Computed properties of MgLuScIn (F-43m)

MgLuScIn was modelled from MgLaScIn (F-43m) by replacing La by Lu.

How was it computed?
r2SCAN: meta-GGA DFT (our DFT code), gave the structure
HSE06: hybrid DFT (our DFT code), relaxed for itself

Computing times, on virtual CPUs of a shared AMD EPYC server
Method | k-points | One run
r2SCAN (our DFT code) | 8×8×8 | 32 s on 1 CPU
r2SCAN+rVV10 (VASP) | 8×8×8 | not given
HSE06 (our DFT code) | 7×7×7 | 30 s on 4 CPUs
One run is the wall time to compute the 4-atom cell from scratch, at fixed geometry with those k-points, plus any analysis of its bands, orbitals and charges, which differs between methods.

The plasma energy is the unscreened one, from the bands' slopes on the Fermi surface, which was sampled on a fine grid of its own, and not on the k-mesh. It is not the plasmon's energy, which is shifted by transitions between bands. Among metals that have been measured, Drude fits to optical data mostly come within 10% of such values for simple and noble metals. They are up to about 40% lower for transition metals and their compounds, and lower still for strongly correlated ones. The resistivity is only the part that phonons cause in a perfect, ordered crystal, by the Boltzmann equation with harmonic phonons and no thermal expansion. In tests, half of 74 compounds measured 1.1 to 2 times r2SCAN's value, or 1.2 to 2.1 times PBEsol's, in part from their defects. A quarter measured more, carbides often several times as much, and a few about a third less than was computed. HSE06 tends to make a metal's bands too wide and its moments too large, so a GGA is often nearer to measurement.

What does the calculation predict?
Property | Method and value
Formation energy (eV/atom) | r2SCAN gives −0.343, HSE06 gives −0.328
Volume per atom (Å³) | r2SCAN gives 23.48, HSE06 gives 23.67
Resistivity from phonons at 300 K (mean over directions), in μΩ cm | r2SCAN gives 23.4
Drude plasma energy (mean over directions), in eV | r2SCAN gives 3.27

It has no band gap in r2SCAN, and the states at the Fermi level are mainly Sc d and Lu d. It has none in HSE06 either.

What is known of its stability?
At 0 K, r2SCAN finds no imaginary vibration in a supercell of 32 atoms.

Where are the atoms?
Cubic, F-43m (No. 216), with a = 7.216 Å
Mg 4c (1/4, 1/4, 1/4)
Sc 4b (0, 0, 1/2)
In 4d (1/4, 1/4, 3/4)
Lu 4a (0, 0, 0)